Relaxed structures: In2Ga2Se3Te

Shear strain was applied to In2Ga2Se3Te between [1-100] and [0001]. The strain is the decrease of the right angle between them, in hundredths of a radian. Indices refer to the conventional cell of the ordered crystal (P3m1). Only the atoms relaxed in the strained cells.

In2Ga2Se3Te (P3m1), relaxed in r2SCAN+D3(BJ) (VASP):
{"group": "P3m1", "cell": {"a": 3.964, "c": 33.438}, "sites": [["Ga", "1a", 0, 0, 0.7067], ["Ga", "1a", 0, 0, 0.7797], ["Ga", "1b", "1/3", "2/3", 0.0369], ["Ga", "1b", "1/3", "2/3", 0.4631], ["In", "1a", 0, 0, 0.2151], ["In", "1a", 0, 0, 0.2983], ["In", "1b", "1/3", "2/3", 0.5413], ["In", "1b", "1/3", "2/3", 0.9594], ["Se", "1a", 0, 0, 0.4311], ["Se", "1a", 0, 0, 0.5799], ["Se", "1c", "2/3", "1/3", 0.1762], ["Se", "1c", "2/3", "1/3", 0.3371], ["Se", "1c", "2/3", "1/3", 0.6751], ["Se", "1c", "2/3", "1/3", 0.8114], ["Te", "1a", 0, 0, 0.0761], ["Te", "1a", 0, 0, 0.9126]]}

In2Ga2Se3Te (P3m1), relaxed in rev-vdW-DF2 (VASP):
{"group": "P3m1", "cell": {"a": 4.0, "c": 33.266}, "sites": [["Ga", "1a", 0, 0, 0.7058], ["Ga", "1a", 0, 0, 0.7799], ["Ga", "1b", "1/3", "2/3", 0.0378], ["Ga", "1b", "1/3", "2/3", 0.4626], ["In", "1a", 0, 0, 0.2147], ["In", "1a", 0, 0, 0.2989], ["In", "1b", "1/3", "2/3", 0.5419], ["In", "1b", "1/3", "2/3", 0.9591], ["Se", "1a", 0, 0, 0.4297], ["Se", "1a", 0, 0, 0.5814], ["Se", "1c", "2/3", "1/3", 0.1748], ["Se", "1c", "2/3", "1/3", 0.3385], ["Se", "1c", "2/3", "1/3", 0.6734], ["Se", "1c", "2/3", "1/3", 0.8126], ["Te", "1a", 0, 0, 0.0777], ["Te", "1a", 0, 0, 0.9112]]}

In2Ga2Se3Te (P3m1), +0.75% shear strain between [1-100] and [0001], relaxed in r2SCAN+D3(BJ) (VASP):
{"group": "Cm", "cell": {"a": 6.863, "b": 3.963, "c": 33.428, "beta": 90.43}, "sites": [["Ga", "2a", 0.001, 0, 0.7797], ["Ga", "2a", 0.1663, 0.5, 0.4631], ["Ga", "2a", 0.1671, 0.5, 0.0369], ["Ga", "2a", 0.499, 0.5, 0.7067], ["In", "2a", 0.0008, 0, 0.2983], ["In", "2a", 0.1651, 0.5, 0.9594], ["In", "2a", 0.1681, 0.5, 0.5413], ["In", "2a", 0.4992, 0.5, 0.2151], ["Se", "2a", 0.0027, 0, 0.58], ["Se", "2a", 0.3312, 0, 0.1762], ["Se", "2a", 0.3313, 0, 0.6751], ["Se", "2a", 0.3354, 0, 0.8114], ["Se", "2a", 0.3355, 0, 0.3371], ["Se", "2a", 0.4986, 0.5, 0.431], ["Te", "2a", 0.0018, 0, 0.0761], ["Te", "2a", 0.4968, 0.5, 0.9126]]}

In2Ga2Se3Te (P3m1), +0.75% shear strain between [1-100] and [0001], relaxed in rev-vdW-DF2 (VASP):
{"group": "Cm", "cell": {"a": 6.928, "b": 4.0, "c": 33.268, "beta": 90.43}, "sites": [["Ga", "2a", 0.0013, 0, 0.7799], ["Ga", "2a", 0.166, 0.5, 0.4625], ["Ga", "2a", 0.167, 0.5, 0.0378], ["Ga", "2a", 0.4997, 0.5, 0.7058], ["In", "2a", 0.0006, 0, 0.2989], ["In", "2a", 0.165, 0.5, 0.9592], ["In", "2a", 0.1679, 0.5, 0.5418], ["In", "2a", 0.4992, 0.5, 0.2147], ["Se", "2a", 0.0025, 0, 0.5813], ["Se", "2a", 0.3312, 0, 0.1748], ["Se", "2a", 0.3319, 0, 0.6733], ["Se", "2a", 0.3353, 0, 0.3385], ["Se", "2a", 0.3357, 0, 0.8126], ["Se", "2a", 0.4983, 0.5, 0.4297], ["Te", "2a", 0.0017, 0, 0.0778], ["Te", "2a", 0.4968, 0.5, 0.9113]]}

In2Ga2Se3Te (P3m1), +1.5% shear strain between [1-100] and [0001], relaxed in r2SCAN+D3(BJ) (VASP):
{"group": "Cm", "cell": {"a": 6.864, "b": 3.963, "c": 33.429, "beta": 90.86}, "sites": [["Ga", "2a", 0.0024, 0, 0.7796], ["Ga", "2a", 0.1658, 0.5, 0.4631], ["Ga", "2a", 0.1675, 0.5, 0.037], ["Ga", "2a", 0.4988, 0.5, 0.7067], ["In", "2a", 0.0016, 0, 0.2983], ["In", "2a", 0.1632, 0.5, 0.9594], ["In", "2a", 0.1693, 0.5, 0.5413], ["In", "2a", 0.498, 0.5, 0.2151], ["Se", "2a", 0.0053, 0, 0.58], ["Se", "2a", 0.3286, 0, 0.1762], ["Se", "2a", 0.33, 0, 0.675], ["Se", "2a", 0.3377, 0, 0.3371], ["Se", "2a", 0.338, 0, 0.8114], ["Se", "2a", 0.497, 0.5, 0.4311], ["Te", "2a", 0.0034, 0, 0.0761], ["Te", "2a", 0.4934, 0.5, 0.9126]]}

In2Ga2Se3Te (P3m1), +1.5% shear strain between [1-100] and [0001], relaxed in rev-vdW-DF2 (VASP):
{"group": "Cm", "cell": {"a": 6.928, "b": 4.0, "c": 33.269, "beta": 90.86}, "sites": [["Ga", "2a", 0.0026, 0, 0.7799], ["Ga", "2a", 0.1651, 0.5, 0.4625], ["Ga", "2a", 0.1671, 0.5, 0.0379], ["Ga", "2a", 0.4993, 0.5, 0.7058], ["In", "2a", 0.0014, 0, 0.2989], ["In", "2a", 0.1635, 0.5, 0.9592], ["In", "2a", 0.1689, 0.5, 0.5418], ["In", "2a", 0.4988, 0.5, 0.2147], ["Se", "2a", 0.0048, 0, 0.5813], ["Se", "2a", 0.3294, 0, 0.1748], ["Se", "2a", 0.3304, 0, 0.6733], ["Se", "2a", 0.3375, 0, 0.3385], ["Se", "2a", 0.3382, 0, 0.8126], ["Se", "2a", 0.4964, 0.5, 0.4296], ["Te", "2a", 0.0031, 0, 0.0778], ["Te", "2a", 0.4936, 0.5, 0.9113]]}

In2Ga2Se3Te (P3m1), +2.25% shear strain between [1-100] and [0001], relaxed in r2SCAN+D3(BJ) (VASP):
{"group": "Cm", "cell": {"a": 6.864, "b": 3.963, "c": 33.43, "beta": 91.29}, "sites": [["Ga", "2a", 0.0048, 0, 0.7796], ["Ga", "2a", 0.1639, 0.5, 0.4632], ["Ga", "2a", 0.1671, 0.5, 0.0369], ["Ga", "2a", 0.4997, 0.5, 0.7066], ["In", "2a", 0.0026, 0, 0.2984], ["In", "2a", 0.1612, 0.5, 0.9593], ["In", "2a", 0.1697, 0.5, 0.5414], ["In", "2a", 0.4976, 0.5, 0.2151], ["Se", "2a", 0.0069, 0, 0.5801], ["Se", "2a", 0.3268, 0, 0.1762], ["Se", "2a", 0.3297, 0, 0.675], ["Se", "2a", 0.3401, 0, 0.3372], ["Se", "2a", 0.3416, 0, 0.8113], ["Se", "2a", 0.4941, 0.5, 0.4312], ["Te", "2a", 0.0044, 0, 0.0761], ["Te", "2a", 0.4897, 0.5, 0.9125]]}

In2Ga2Se3Te (P3m1), +2.25% shear strain between [1-100] and [0001], relaxed in rev-vdW-DF2 (VASP):
{"group": "Cm", "cell": {"a": 6.928, "b": 4.0, "c": 33.27, "beta": 91.29}, "sites": [["Ga", "2a", 0.004, 0, 0.7799], ["Ga", "2a", 0.1639, 0.5, 0.4625], ["Ga", "2a", 0.1673, 0.5, 0.0379], ["Ga", "2a", 0.4993, 0.5, 0.7058], ["In", "2a", 0.0024, 0, 0.2989], ["In", "2a", 0.1617, 0.5, 0.9592], ["In", "2a", 0.1695, 0.5, 0.5418], ["In", "2a", 0.4985, 0.5, 0.2147], ["Se", "2a", 0.0067, 0, 0.5813], ["Se", "2a", 0.3277, 0, 0.1748], ["Se", "2a", 0.3293, 0, 0.6734], ["Se", "2a", 0.3399, 0, 0.3385], ["Se", "2a", 0.3408, 0, 0.8126], ["Se", "2a", 0.4941, 0.5, 0.4296], ["Te", "2a", 0.0047, 0, 0.0778], ["Te", "2a", 0.4902, 0.5, 0.9113]]}
